KZnLuH6 (P3m1)

KZnLuH6 was built from KMgLuH6 (P3m1; itself made from Ba2MgH6 by substitution) by replacing Mg by Zn.

The geometry is from PBEsol (our DFT code, 420 eV cutoff) under symmetry constraints. Single-point runs followed with optB86b-vdW (VASP). Values from r2SCAN (our DFT code) follow a separate relaxation.

Computing times, on virtual CPUs of a shared Intel Xeon (Granite Rapids) server
Method | k-points | One run
PBEsol (our DFT code) | 6×6×7 | 22 s on 1 CPU
optB86b-vdW (VASP) | 6×6×7 | not given
r2SCAN (our DFT code) | 6×6×7 | 50 s on 1 CPU
One run is the wall time to compute the 9-atom cell from scratch, at fixed geometry with those k-points, plus any analysis of its bands, orbitals and charges, which differs between methods.

A machine-learned potential finds that this structure, once disturbed, distorts and gains at least 153 meV per atom.

The crystal is trigonal (P3m1). Its primitive cell in POSCAR format:
KZnLuH6
1.0
4.9894 0 0
-2.4947 4.321 0
0 0 4.1289
H Zn K Lu
6 1 1 1
Direct
0.8292 0.6585 0.7596
0.8292 0.1708 0.7596
0.3415 0.1708 0.7596
0.1832 0.3664 0.2163
0.1832 0.8168 0.2163
0.6336 0.8168 0.2163
0 0 0.9815
0.6667 0.3333 0.2809
0.3333 0.6667 0.8099

Band gap (eV): PBEsol gives 0.87, r2SCAN gives 1.69, optB86b-vdW gives 1.14
Formation energy (eV/atom): PBEsol gives −0.166, r2SCAN gives −0.186
Volume per atom (Å³): PBEsol gives 9.89, r2SCAN gives 11.07
Harmonic-mean electron mass (m_e): PBEsol gives 0.388, r2SCAN gives 0.498, optB86b-vdW gives 0.399
Harmonic-mean hole mass (m_e): PBEsol gives 0.37, r2SCAN gives 0.76, optB86b-vdW gives 0.42
Highest TO phonon at Γ (cm⁻¹): PBEsol gives 1442

In PBEsol the gap is indirect; the valence edge is mainly H s, Lu d and Zn d. The machine-learned potential SevenNet-0 has no result, as its cell changes shape by over a third as it relaxes.

At 0 K, PBEsol finds it unstable, with imaginary vibration at the zone centre (down to 634i cm⁻¹).